Relaxed structures: PtI3

In PtI3, one Pt atom in 8 (6-fold site) was replaced by Pd or Ir. All runs used one cell of 32 atoms, in which the atoms and the lattice relaxed.

PtI3 (C2/c), relaxed in PBEsol (VASP):
{"group": "C2/c", "cell": {"a": 6.628, "b": 11.886, "c": 13.271, "beta": 100.36}, "sites": [["I", "8f", 0.1095, 0.2465, 0.1208], ["I", "8f", 0.1334, 0.4318, 0.6375], ["I", "8f", 0.1431, 0.0975, 0.6232], ["Pt", "4d", 0.25, 0.25, 0.5], ["Pt", "4e", 0, 0.4059, 0.25]]}

Pd substituting for Pt (6-fold site) in PtI3 (C2/c), 1 in 8, relaxed in r2SCAN (VASP):
{"group": "C2", "cell": {"a": 6.981, "b": 12.179, "c": 26.354, "beta": 93.8}, "sites": [["I", "4c", 0.0253, 0.2246, 0.1855], ["I", "4c", 0.037, 0.7256, 0.6872], ["I", "4c", 0.057, 0.5624, 0.1946], ["I", "4c", 0.0699, 0.0621, 0.6959], ["I", "4c", 0.0812, 0.8779, 0.1841], ["I", "4c", 0.0926, 0.3775, 0.6859], ["I", "4c", 0.1617, 0.3722, 0.066], ["I", "4c", 0.1629, 0.8694, 0.565], ["I", "4c", 0.1823, 0.6959, 0.0562], ["I", "4c", 0.185, 0.1854, 0.5551], ["I", "4c", 0.2147, 0.0274, 0.0631], ["I", "4c", 0.2186, 0.5221, 0.5636], ["Pd", "2a", 0, 0.5352, 0], ["Pt", "2b", 0, 0.0273, 0.5], ["Pt", "4c", 0.1227, 0.8736, 0.3747], ["Pt", "4c", 0.1339, 0.3725, 0.877], ["Pt", "4c", 0.2446, 0.7204, 0.2492]]}

Pd substituting for Pt (6-fold site) in PtI3 (C2/c), 1 in 8, relaxed in PBEsol (VASP):
{"group": "C2", "cell": {"a": 6.621, "b": 11.852, "c": 26.135, "beta": 94.17}, "sites": [["I", "4c", 0.0396, 0.2212, 0.1857], ["I", "4c", 0.0469, 0.7216, 0.6872], ["I", "4c", 0.0539, 0.5554, 0.1932], ["I", "4c", 0.0633, 0.0555, 0.6943], ["I", "4c", 0.0714, 0.8779, 0.1846], ["I", "4c", 0.0784, 0.3774, 0.686], ["I", "4c", 0.1753, 0.8702, 0.5647], ["I", "4c", 0.1754, 0.3724, 0.0651], ["I", "4c", 0.187, 0.6991, 0.0574], ["I", "4c", 0.1903, 0.1925, 0.5565], ["I", "4c", 0.2044, 0.031, 0.0633], ["I", "4c", 0.2069, 0.5266, 0.5636], ["Pd", "2a", 0, 0.5351, 0], ["Pt", "2b", 0, 0.0299, 0.5], ["Pt", "4c", 0.1234, 0.8739, 0.3747], ["Pt", "4c", 0.1298, 0.3742, 0.8763], ["Pt", "4c", 0.2466, 0.7184, 0.2493]]}

Ir substituting for Pt (6-fold site) in PtI3 (C2/c), 1 in 8, relaxed in r2SCAN (VASP):
{"group": "C2", "cell": {"a": 7.001, "b": 12.287, "c": 26.282, "beta": 93.07}, "sites": [["I", "4c", 0.0255, 0.4756, 0.1871], ["I", "4c", 0.044, 0.9791, 0.6863], ["I", "4c", 0.0616, 0.8136, 0.1963], ["I", "4c", 0.0798, 0.3128, 0.6922], ["I", "4c", 0.0815, 0.1276, 0.1849], ["I", "4c", 0.0983, 0.6286, 0.6861], ["I", "4c", 0.1588, 0.6192, 0.065], ["I", "4c", 0.1648, 0.1279, 0.5629], ["I", "4c", 0.1814, 0.9333, 0.055], ["I", "4c", 0.1894, 0.4361, 0.5512], ["I", "4c", 0.2163, 0.2705, 0.0636], ["I", "4c", 0.2215, 0.7734, 0.5649], ["Ir", "2b", 0, 0.28, 0.5], ["Pt", "2a", 0, 0.7762, 0], ["Pt", "4c", 0.1117, 0.1308, 0.3733], ["Pt", "4c", 0.1296, 0.6227, 0.8749], ["Pt", "4c", 0.2419, 0.9708, 0.2511]]}

Ir substituting for Pt (6-fold site) in PtI3 (C2/c), 1 in 8, relaxed in PBEsol (VASP):
{"group": "C2", "cell": {"a": 6.649, "b": 11.936, "c": 26.046, "beta": 93.75}, "sites": [["I", "4c", 0.0372, 0.7218, 0.6869], ["I", "4c", 0.0522, 0.2231, 0.1863], ["I", "4c", 0.0554, 0.0568, 0.6944], ["I", "4c", 0.07, 0.3779, 0.6851], ["I", "4c", 0.0733, 0.556, 0.1912], ["I", "4c", 0.0836, 0.8779, 0.186], ["I", "4c", 0.1713, 0.8707, 0.5648], ["I", "4c", 0.1741, 0.3769, 0.0626], ["I", "4c", 0.1873, 0.1917, 0.5565], ["I", "4c", 0.1991, 0.6926, 0.0517], ["I", "4c", 0.2055, 0.5263, 0.5635], ["I", "4c", 0.2106, 0.0273, 0.0645], ["Ir", "2a", 0, 0.5318, 0], ["Pt", "2b", 0, 0.0299, 0.5], ["Pt", "4c", 0.1155, 0.3779, 0.8739], ["Pt", "4c", 0.1288, 0.874, 0.3748], ["Pt", "4c", 0.2431, 0.2184, 0.7507]]}
